Computed properties of LaPrV2O6 (P4/mmm)

The starting structure is that of PrVO3 (Pm-3m), with 1/2 of the Pr replaced by La in one ordered arrangement.

How was it computed?
The DFT code relaxed the cell in PBE, with the DFT code's soft PAW datasets, plane waves to 420 eV, Gaussian smearing of 0.1 eV. That geometry also served for r2SCAN. A copy was also relaxed with the machine-learned potential CHGNet 0.3.0.

Computing times, on virtual CPUs of a shared Intel Xeon (Granite Rapids) server
Method | k-points | One run
PBE | 8×8×4 | 1.8 min on 2 CPUs
r2SCAN | 8×8×4 | 5.6 min on 1 CPU
CHGNet 0.3.0 | n/a | under 1 s on 1 CPU
One run is the wall time to compute the 10-atom cell from scratch, at fixed geometry with those k-points, plus any analysis of its bands, orbitals and charges, which differs between methods.

A machine-learned potential finds that this structure, once disturbed, distorts and gains at least 122 meV per atom. PBE often misses the gap of magnetic compounds like this one. PBE: Without U the 4f levels lie too near the Fermi level. r2SCAN: Without U the 4f levels lie too near the Fermi level. The spins were started parallel, and another order may lie lower.

Where are the atoms?
{"space_group": "P4/mmm (No. 123)", "abc_angstrom": [3.884, 3.884, 7.747], "angles": [90, 90, 90], "sites": [["O", "1c", 0.5, 0.5, 0], ["O", "4i", 0, 0.5, 0.2486], ["O", "1d", 0.5, 0.5, 0.5], ["V", "2h", 0.5, 0.5, 0.2513], ["La", "1a", 0, 0, 0], ["Pr", "1b", 0, 0, 0.5]]}

What does the calculation predict?
Formation energy (eV/atom): PBE gives −2.839
Spin moment per atom (μB): PBE gives 0.43, r2SCAN gives 0.60
Volume per atom (Å³): PBE gives 11.69, CHGNet 0.3.0 gives 12.34
Bulk modulus (GPa): CHGNet 0.3.0 gives 161

It has no band gap in PBE, and the states at the Fermi level are mainly Pr f and V d. With 10×10×5 k-points in place of 8×8×4, PBE gives a spin moment per atom of 0.49 μB.

What is known of its stability?
At 0 K, CHGNet 0.3.0 finds it unstable, with imaginary vibration at the zone centre (down to 127i cm⁻¹).